Computed properties of Pt2CdAl (P4/mmm)

Pt2CdAl was modelled from Pt2CdZn (P4/mmm) by replacing Zn by Al.

We optimised the atoms and lattice with plane-wave r2SCAN in our DFT code, keeping the symmetry. For comparison we relaxed it with PBEsol (our DFT code).

Computing times, on virtual CPUs of a shared AMD EPYC server
Method | k-points | One run
r2SCAN (our DFT code) | 12×12×5 | 30 s on 1 CPU
PBEsol (our DFT code) | 12×12×5 | 24 s on 1 CPU
MN15-L (VASP) | 12×12×5 | not given
r2SCAN+D3(BJ)-ATM+SOC (our DFT code) | 12×12×5 | 44 s on 1 CPU
HSE06 (our DFT code) | 10×10×4 | 55 s on 2 CPUs
One run is the wall time to compute the 4-atom cell from scratch, at fixed geometry with those k-points, plus any analysis of its bands, orbitals and charges, which differs between methods.

The plasma energy is the unscreened one, from the bands' slopes on the Fermi surface, which was sampled on a fine grid of its own, and not on the k-mesh. It is not the plasmon's energy, which is shifted by transitions between bands. Among metals that have been measured, Drude fits to optical data mostly come within 10% of such values for simple and noble metals. They are up to about 40% lower for transition metals and their compounds, and lower still for strongly correlated ones. The mean over directions is a root mean square. Spin-orbit coupling can matter with Pt: in tests on metals with 5d elements, it lowered the plasma energy by 5% typically and 17% at most. The resistivity is only the part that phonons cause in a perfect, ordered crystal, by the Boltzmann equation with harmonic phonons and no thermal expansion. In tests, half of 74 compounds measured 1.1 to 2 times r2SCAN's value, or 1.2 to 2.1 times PBEsol's, in part from their defects. A quarter measured more, carbides often several times as much, and a few about a third less than was computed. Spin-orbit coupling is left out, and can matter with Pt: in tests with Ta, W, Re, Ir and Pt, leaving it out put the resistivity 4 to 36% low. The mean over directions is the inverse of the mean conductivity, and is near a polycrystal's value.

Property | Method and value
Formation energy (eV/atom) | r2SCAN gives −0.808, PBEsol gives −0.744
Volume per atom (Å³) | r2SCAN gives 15.67, PBEsol gives 15.43
Resistivity from phonons at 300 K (mean over directions), in μΩ cm | r2SCAN gives 5.45, PBEsol gives 5.09
Drude plasma energy (mean over directions), in eV | r2SCAN gives 6.65, PBEsol gives 6.67

It has no band gap in r2SCAN. It has none in HSE06 either.

At 0 K, r2SCAN finds no imaginary vibration in a supercell of 128 atoms.

{"space_group": "P4/mmm (No. 123)", "abc_angstrom": [2.919, 2.919, 7.356], "angles": [90, 90, 90], "sites": [["Al", "1d", 0.5, 0.5, 0.5], ["Cd", "1c", 0.5, 0.5, 0], ["Pt", "2g", 0, 0, 0.2867]]}